Relaxed structures: LuNbO4

Hydrostatic pressure was applied to LuNbO4. The atoms and the lattice relaxed at each pressure.

LuNbO4 (P-4m2), unstable to distortion according to a learned potential, relaxed in PBE+rVV10L (VASP):
{"group": "P-4m2", "cell": {"a": 3.564, "c": 5.369}, "sites": [["Lu", "1c", 0.5, 0.5, 0.5], ["Nb", "1a", 0, 0, 0], ["O", "2g", 0, 0.5, 0.1726], ["O", "2g", 0, 0.5, 0.722]]}

LuNbO4 (P-4m2), at 4 GPa, relaxed in r2SCAN (VASP):
{"group": "P-4m2", "cell": {"a": 3.533, "c": 5.282}, "sites": [["Lu", "1c", 0.5, 0.5, 0.5], ["Nb", "1a", 0, 0, 0], ["O", "2g", 0, 0.5, 0.1789], ["O", "2g", 0, 0.5, 0.7262]]}

LuNbO4 (P-4m2), at 8 GPa, relaxed in r2SCAN (VASP):
{"group": "P-4m2", "cell": {"a": 3.516, "c": 5.234}, "sites": [["Lu", "1c", 0.5, 0.5, 0.5], ["Nb", "1a", 0, 0, 0], ["O", "2g", 0, 0.5, 0.1832], ["O", "2g", 0, 0.5, 0.729]]}

LuNbO4 (P-4m2), at 8 GPa, relaxed in PBEsol (GPAW):
{"group": "P-4m2", "cell": {"a": 3.496, "c": 5.206}, "sites": [["Lu", "1c", 0.5, 0.5, 0.5], ["Nb", "1a", 0, 0, 0], ["O", "2g", 0, 0.5, 0.1827], ["O", "2g", 0, 0.5, 0.7289]]}

LuNbO4 (P-4m2), at 12 GPa, relaxed in r2SCAN (VASP):
{"group": "P-4m2", "cell": {"a": 3.501, "c": 5.192}, "sites": [["Lu", "1c", 0.5, 0.5, 0.5], ["Nb", "1a", 0, 0, 0], ["O", "2g", 0, 0.5, 0.1869], ["O", "2g", 0, 0.5, 0.7315]]}

LuNbO4 (P-4m2), at 12 GPa, relaxed in PBEsol (GPAW):
{"group": "P-4m2", "cell": {"a": 3.48, "c": 5.163}, "sites": [["Lu", "1c", 0.5, 0.5, 0.5], ["Nb", "1a", 0, 0, 0], ["O", "2g", 0, 0.5, 0.1865], ["O", "2g", 0, 0.5, 0.7313]]}

LuNbO4 (P-4m2), at 16 GPa, relaxed in r2SCAN (VASP):
{"group": "P-4m2", "cell": {"a": 3.487, "c": 5.153}, "sites": [["Lu", "1c", 0.5, 0.5, 0.5], ["Nb", "1a", 0, 0, 0], ["O", "2g", 0, 0.5, 0.1902], ["O", "2g", 0, 0.5, 0.7336]]}

LuNbO4 (P-4m2), at 16 GPa, relaxed in PBEsol (GPAW):
{"group": "P-4m2", "cell": {"a": 3.465, "c": 5.125}, "sites": [["Lu", "1c", 0.5, 0.5, 0.5], ["Nb", "1a", 0, 0, 0], ["O", "2g", 0, 0.5, 0.1899], ["O", "2g", 0, 0.5, 0.7335]]}

LuNbO4 (P-4m2), at 16 GPa, relaxed in PBE+rVV10L (VASP):
{"group": "P-4m2", "cell": {"a": 3.494, "c": 5.17}, "sites": [["Lu", "1c", 0.5, 0.5, 0.5], ["Nb", "1a", 0, 0, 0], ["O", "2g", 0, 0.5, 0.1896], ["O", "2g", 0, 0.5, 0.7331]]}
